Relaxed structures: TiRuNiAl

In TiRuNiAl, every Ru atom was replaced by Ag or Ir. Each began in the structure of TiRuNiAl, and the atoms and the lattice relaxed within its symmetry.

TiAgNiAl (P4mm), spin-polarized, relaxed in PBE (VASP):
{"group": "P4mm", "cell": {"a": 2.911, "c": 7.036}, "sites": [["Ag", "1b", 0.5, 0.5, 0.2661], ["Al", "1a", 0, 0, 0.5369], ["Ni", "1b", 0.5, 0.5, 0.7321], ["Ti", "1a", 0, 0, 0.9649]]}

TiIrNiAl (P4mm), relaxed in PBE (VASP):
{"group": "P4mm", "cell": {"a": 2.916, "c": 6.454}, "sites": [["Al", "1a", 0, 0, 0.5115], ["Ir", "1b", 0.5, 0.5, 0.2596], ["Ni", "1b", 0.5, 0.5, 0.7353], ["Ti", "1a", 0, 0, 0.9936]]}

TiAgNiAl (P4mm), held on the lattice of TiRuNiAl, relaxed in PBEsol (our DFT code):
{"group": "P4mm", "cell": {"a": 3.038, "c": 5.692}, "sites": [["Ag", "1b", 0.5, 0.5, 0.2576], ["Al", "1a", 0, 0, 0.5149], ["Ni", "1b", 0.5, 0.5, 0.7566], ["Ti", "1a", 0, 0, 0.9709]]}

TiAgNiAl (P4mm), held on the lattice of TiRuNiAl, relaxed in PBE (VASP):
{"group": "P4mm", "cell": {"a": 3.072, "c": 5.751}, "sites": [["Ag", "1b", 0.5, 0.5, 0.258], ["Al", "1a", 0, 0, 0.5152], ["Ni", "1b", 0.5, 0.5, 0.7561], ["Ti", "1a", 0, 0, 0.9706]]}
